Relaxed structures: Cu2HgI4

In Cu2HgI4, one Hg atom in 4 was replaced by Al, Ga or In. All runs used one cell of 28 atoms, in which the atoms and the lattice relaxed.

Cu2HgI4 (P-42m), relaxed in r2SCAN+D4:
{"group": "P-42m", "cell": {"a": 6.06, "c": 6.265}, "sites": [["Cu", "2e", 0, 0.5, 0], ["Hg", "1b", 0.5, 0.5, 0.5], ["I", "4n", 0.2322, 0.2322, 0.7644]]}

Al substituting for Hg in Cu2HgI4 (P-42m), 1 in 4, relaxed in r2SCAN:
{"group": "I-42m", "cell": {"a": 12.247, "c": 12.568}, "sites": [["Al", "2a", 0, 0, 0], ["Cu", "16j", 0.007, 0.2544, 0.2501], ["Hg", "2b", 0, 0, 0.5], ["Hg", "4c", 0, 0.5, 0], ["I", "8i", 0.1208, 0.1208, 0.8778], ["I", "8i", 0.1336, 0.1336, 0.3664], ["I", "16j", 0.134, 0.3586, 0.6366]]}

Al substituting for Hg in Cu2HgI4 (P-42m), 1 in 4, relaxed in PBEsol:
{"group": "I-42m", "cell": {"a": 12.014, "c": 12.379}, "sites": [["Al", "2a", 0, 0, 0], ["Cu", "16j", 0.0045, 0.2518, 0.248], ["Hg", "2b", 0, 0, 0.5], ["Hg", "4c", 0, 0.5, 0], ["I", "8i", 0.124, 0.124, 0.8762], ["I", "8i", 0.1355, 0.1355, 0.3666], ["I", "16j", 0.1352, 0.3581, 0.6355]]}

Al substituting for Hg in Cu2HgI4 (P-42m), 1 in 4, relaxed in r2SCAN+D4:
{"group": "I-42m", "cell": {"a": 12.162, "c": 12.426}, "sites": [["Al", "2a", 0, 0, 0], ["Cu", "16j", 0.0063, 0.2537, 0.2497], ["Hg", "2b", 0, 0, 0.5], ["Hg", "4c", 0, 0.5, 0], ["I", "8i", 0.1222, 0.1222, 0.8782], ["I", "8i", 0.1352, 0.1352, 0.3679], ["I", "16j", 0.135, 0.3579, 0.6352]]}

Ga substituting for Hg in Cu2HgI4 (P-42m), 1 in 4, spin-polarized, relaxed in r2SCAN:
{"group": "I-42m", "cell": {"a": 12.189, "c": 12.659}, "sites": [["Cu", "16j", 0.0008, 0.2497, 0.2497], ["Ga", "2a", 0, 0, 0], ["Hg", "2b", 0, 0, 0.5], ["Hg", "4c", 0, 0.5, 0], ["I", "8i", 0.1312, 0.1312, 0.8667], ["I", "8i", 0.1335, 0.1335, 0.3672], ["I", "16j", 0.1325, 0.3665, 0.6338]]}

Ga substituting for Hg in Cu2HgI4 (P-42m), 1 in 4, spin-polarized, relaxed in PBEsol:
{"group": "I-42m", "cell": {"a": 11.972, "c": 12.502}, "sites": [["Cu", "16j", 0.0013, 0.2495, 0.2493], ["Ga", "2a", 0, 0, 0], ["Hg", "2b", 0, 0, 0.5], ["Hg", "4c", 0, 0.5, 0], ["I", "8i", 0.1323, 0.1323, 0.8676], ["I", "8i", 0.1356, 0.1356, 0.3676], ["I", "16j", 0.1338, 0.3643, 0.6337]]}

Ga substituting for Hg in Cu2HgI4 (P-42m), 1 in 4, spin-polarized, relaxed in r2SCAN+D4:
{"group": "I-42m", "cell": {"a": 12.115, "c": 12.521}, "sites": [["Cu", "16j", 0.0008, 0.2496, 0.2496], ["Ga", "2a", 0, 0, 0], ["Hg", "2b", 0, 0, 0.5], ["Hg", "4c", 0, 0.5, 0], ["I", "8i", 0.1323, 0.1323, 0.8682], ["I", "8i", 0.1347, 0.1347, 0.3684], ["I", "16j", 0.1335, 0.3654, 0.6326]]}

In substituting for Hg in Cu2HgI4 (P-42m), 1 in 4, spin-polarized, relaxed in r2SCAN:
{"group": "I-42m", "cell": {"a": 12.217, "c": 12.828}, "sites": [["Cu", "16j", 0.0006, 0.2517, 0.2522], ["Hg", "2b", 0, 0, 0.5], ["Hg", "4c", 0, 0.5, 0], ["I", "8i", 0.1322, 0.1322, 0.3661], ["I", "8i", 0.1371, 0.1371, 0.8599], ["I", "16j", 0.1312, 0.3671, 0.1336], ["In", "2a", 0, 0, 0]]}

In substituting for Hg in Cu2HgI4 (P-42m), 1 in 4, spin-polarized, relaxed in PBEsol:
{"group": "I-42m", "cell": {"a": 11.996, "c": 12.68}, "sites": [["Cu", "16j", 0.0011, 0.2514, 0.2517], ["Hg", "2b", 0, 0, 0.5], ["Hg", "4c", 0, 0.5, 0], ["I", "8i", 0.1342, 0.1342, 0.3664], ["I", "8i", 0.1383, 0.1383, 0.8606], ["I", "16j", 0.1332, 0.3659, 0.1336], ["In", "2a", 0, 0, 0]]}

In substituting for Hg in Cu2HgI4 (P-42m), 1 in 4, spin-polarized, relaxed in r2SCAN+D4:
{"group": "I-42m", "cell": {"a": 12.142, "c": 12.687}, "sites": [["Cu", "16j", 0.0007, 0.2517, 0.2522], ["Hg", "2b", 0, 0, 0.5], ["Hg", "4c", 0, 0.5, 0], ["I", "8i", 0.1333, 0.1333, 0.3674], ["I", "8i", 0.1383, 0.1383, 0.8611], ["I", "16j", 0.1322, 0.366, 0.1323], ["In", "2a", 0, 0, 0]]}
